Relaxed structures: YScInN3

In YScInN3, every In atom was replaced by Al or Ga. Each began in the structure of YScInN3, and the atoms and the lattice relaxed within its symmetry.

YScGaN3 (P3m1), held on the lattice of YScInN3, relaxed in PBEsol (VASP):
{"group": "P3m1", "cell": {"a": 3.322, "c": 7.95}, "sites": [["Ga", "1b", "1/3", "2/3", 0.6696], ["N", "1a", 0, 0, 0.5226], ["N", "1b", "1/3", "2/3", 0.1569], ["N", "1c", "2/3", "1/3", 0.8294], ["Sc", "1a", 0, 0, 0.984], ["Y", "1c", "2/3", "1/3", 0.3374]]}
